Triclinic Pb5GeO8 from first principles

This crystal was built from Sn3O4 (P21/c) by replacing 83.3% of the Sn by Pb in an ordered pattern, then replacing Sn by Ge.

Method
The geometry is from r2SCAN+rVV10 (VASP, 520 eV cutoff) under symmetry constraints. Single-point runs followed with the hybrid HSE06 (VASP). Values from rev-vdW-DF2 (VASP) follow a separate relaxation.

Computing times, on virtual CPUs of a shared Intel Xeon server
Method | k-points | One run
r2SCAN+rVV10 (VASP) | 3×5×4 | 3.4 min on 6 CPUs
rev-vdW-DF2 (VASP) | 3×5×4 | 3.8 min on 4 CPUs
LAK (VASP) | 3×5×4 | 6.9 min on 1 CPU
MVS (VASP) | 3×5×4 | 4.9 min on 2 CPUs
PBE0 (VASP) | 2×3×3 | 6.3 min on 16 CPUs
HSE06 (VASP) | 2×3×3 | 6.8 min on 16 CPUs
One run is the wall time to compute the 14-atom cell from scratch, at fixed geometry with those k-points, plus any analysis of its bands, orbitals and charges, which differs between methods.

An atom moved by 0.9 Å as the cell relaxed, so its bonds may not be those that it was built with. Spin-orbit coupling is left out of the properties listed below, though the crystal holds Pb. Optical values are for the mean permittivity over polarisations, from direct transitions, broadened by 0.1 eV or more, and lack excitons, local fields and phonons. They have a k-mesh of their own (4×8×6), which can leave them a few per cent off. For HSE06 they come from the transitions of r2SCAN+rVV10, all moved by the difference between the direct gaps, which can jump by a few tenths of an eV where that gap changes its k-point or its bands. The onset of absorption is not the band gap. In tests on known crystals, it was typically 23% too low in PBEsol and 8% too low in r2SCAN, but 9% too high with the hybrid HSE06.

Properties
Property | Method and value
Band gap (eV) | r2SCAN+rVV10 gives 2.63, HSE06 gives 3.31, rev-vdW-DF2 gives 2.10
Formation energy (eV/atom) | r2SCAN+rVV10 gives −1.381, rev-vdW-DF2 gives −1.310
Volume per atom (Å³) | r2SCAN+rVV10 gives 15.92, rev-vdW-DF2 gives 16.36
Onset of strong absorption (10 per μm), in eV | r2SCAN+rVV10 gives 2.87, HSE06 gives 3.54, rev-vdW-DF2 gives 2.35

In r2SCAN+rVV10 the gap is indirect; the valence edge is mainly O p; the conduction edge is mainly O p and Pb s.

Structure
data_Pb5GeO8
_symmetry_space_group_name_H-M 'P-1'
_symmetry_Int_Tables_number 2
_cell_length_a 5.229
_cell_length_b 5.457
_cell_length_c 8.022
_cell_angle_alpha 103.19
_cell_angle_beta 90.35
_cell_angle_gamma 90.1
loop_
_atom_site_label
_atom_site_fract_x
_atom_site_fract_y
_atom_site_fract_z
O1 0.2716 0.8357 0.0932
O2 0.1729 0.3145 0.1069
O3 0.6232 0.5259 0.2561
O4 0.1638 0.0028 0.7938
Ge1 0 0 0
Pb1 0.5 0.5 0
Pb2 0.0191 0.6746 0.3087
Pb3 0.4664 0.1587 0.3101